Tetragonal Ta2V2Cr7FeMo4 from first principles

This crystal was modelled from TaVW4Mo2 (P-4m2) by replacing 87.5% of the W by Cr in an ordered pattern, then replacing W by Fe.

Method
Structure relaxed by r2SCAN in the program VASP. Relaxed separately: PBEsol (VASP) and the machine-learned potential SevenNet-l3i5.

Computing times, on virtual CPUs of a shared Intel Xeon server
Method | k-points | One run
r2SCAN (VASP) | 6×6×6 | 35 min on 16 CPUs
PBEsol (VASP) | 6×6×6 | 4.1 min on 16 CPUs
HLE17 (VASP) | 6×6×6 | 34 min on 16 CPUs
SevenNet-l3i5 | n/a | 1 s on 1 CPU
One run is the wall time to compute the 16-atom cell from scratch, at fixed geometry with those k-points, plus any analysis of its bands, orbitals and charges, which differs between methods.

r2SCAN tends to overstate a metal's moments. The density of states is a broadened average over interpolated bands, and can be 20% or more from the value at the Fermi level itself. The spins were started parallel, and another order may lie lower.

Structure
The crystal is tetragonal (I-42m). Its primitive cell in extended XYZ format, in Å:
16
Lattice="-4.3056 4.3056 0 -4.3056 -4.3056 0 4.3056 0 6.0888" pbc="T T T"
V -2.153 -2.153 3.044
V -2.153 2.153 3.044
Mo 0 2.127 4.496
Mo 0 -2.127 4.496
Mo -6.485 0 1.592
Mo -2.127 0 1.592
Ta 0 0 0.014
Ta 0 0 6.075
Cr -2.153 -2.153 0
Cr -2.153 2.153 0
Cr -4.306 0 3.044
Cr -4.306 -2.139 1.548
Cr -4.306 2.139 1.548
Cr 2.167 0 4.541
Cr -2.167 0 4.541
Fe 0 0 3.044

Stability
At 0 K, SevenNet-l3i5 finds no imaginary vibration in a supercell of 64 atoms. In r2SCAN it is unstable against its elements.

Properties
Property | Method and value
Formation energy (eV/atom) | PBEsol gives 0.052, SevenNet-l3i5 gives −0.060
Spin moment per atom (μB) | PBEsol gives 0.03
Volume per atom (Å³) | PBEsol gives 13.17, SevenNet-l3i5 gives 13.70
Bulk modulus (GPa) | SevenNet-l3i5 gives 255
Density of states within 0.4 eV of E_F (states/eV per atom) | PBEsol gives 0.75